Relaxed structures: CdIn

Films of CdIn with (010) faces were cut to different thicknesses. Each has the bulk's composition, and bare surfaces. The in-plane lattice was held at the bulk's, and all atoms relaxed.

CdIn (Cmmm), relaxed in PBE (GPAW):
{"group": "Cmmm", "cell": {"a": 4.451, "b": 14.076, "c": 4.785}, "sites": [["Cd", "2d", 0, 0, 0.5], ["Cd", "4i", 0, 0.1692, 0], ["In", "2b", 0, 0.5, 0], ["In", "4j", 0, 0.335, 0.5]]}

The (010) surface of CdIn (Cmmm), 4.7 Å film, relaxed in PBE (GPAW):
4
Lattice="4.7861 0 0 0 4.4487 0 0 0 15.4103" pbc="T T F"
In 2.393 2.224 6.42
Cd 0 0 6.57
Cd 0 2.224 8.841
In 2.393 0 8.991

The (010) surface of CdIn (Cmmm), 11.8 Å film, relaxed in PBE (GPAW):
10
Lattice="4.7861 0 0 0 4.4487 0 0 0 22.4974" pbc="T T F"
In 2.393 2.224 6.343
Cd 0 0 6.591
In 2.393 0 8.924
Cd 0 2.224 8.901
In 0 0 11.249
Cd 2.393 2.224 11.249
In 2.393 0 13.574
Cd 0 2.224 13.596
Cd 0 0 15.907
In 2.393 2.224 16.154

The (010) surface of CdIn (Cmmm), 18.9 Å film, relaxed in PBE (GPAW):
16
Lattice="4.7861 0 0 0 4.4487 0 0 0 29.5845" pbc="T T F"
In 2.393 2.224 6.426
Cd 0 0 6.599
Cd 0 2.224 8.921
In 2.393 0 8.971
In 0 0 11.25
Cd 2.393 2.224 11.271
In 2.393 0 13.576
Cd 0 2.224 13.621
Cd 0 0 15.964
In 2.393 2.224 16.009
Cd 2.393 0 18.314
In 0 2.224 18.334
In 2.393 2.224 20.614
Cd 0 0 20.663
Cd 0 2.224 22.986
In 2.393 0 23.159
